Computed properties of Cd2BiNTe6 (P31m)

Cd2BiNTe6 was built from Cd2SbPTe6 (Cm; itself made from ZnPS3 by substitution) by replacing Sb by Bi, then replacing P by N.

Quantum ESPRESSO relaxed the cell in PBE, with GBRV 1.5 ultrasoft PBE pseudopotentials, cutoffs of 45 Ry for the orbitals and 360 Ry for the density, and Gaussian smearing of 0.1 eV. A copy was also relaxed with the machine-learned potential MACE-MPA-0.

Computing times, on virtual CPUs of a shared server
Method | k-points | One run
PBE (Quantum ESPRESSO) | 5×5×5 | 2.1 min on 4 CPUs
MACE-MPA-0 | n/a | under 1 s on 1 CPU
One run is the wall time to compute the 10-atom cell from scratch, at fixed geometry with those k-points, plus any analysis of its bands, orbitals and charges, which differs between methods.

A machine-learned potential finds that this structure, once disturbed, distorts and gains at least 58 meV per atom. The density of states is a broadened average over interpolated bands, and can be 20% or more from the value at the Fermi level itself.

The crystal is trigonal (P31m). Its primitive cell in fractional coordinates:
a, b, c = 7.158, 7.158, 6.45 Å; α, β, γ = 90°, 90°, 120°
N 0 0 0.1162
Cd 0.6667 0.3333 0.0697
Cd 0.3333 0.6667 0.0697
Bi 0 0 0.7195
Te 0.563 0 0.7217
Te 0 0.2752 0.2865
Te 0.7248 0.7248 0.2865
Te 0.437 0.437 0.7217
Te 0.2752 0 0.2865
Te 0 0.563 0.7217

At 0 K, MACE-MPA-0 finds it unstable against strain. In PBE it is unstable against its elements.

Formation energy (eV/atom): PBE gives 0.183, MACE-MPA-0 gives 0.134
Volume per atom (Å³): PBE gives 28.63, MACE-MPA-0 gives 29.53
Density of states at E_F (states/eV per atom): PBE gives 0.48

It has no band gap in PBE, and the states at the Fermi level are mainly Te p.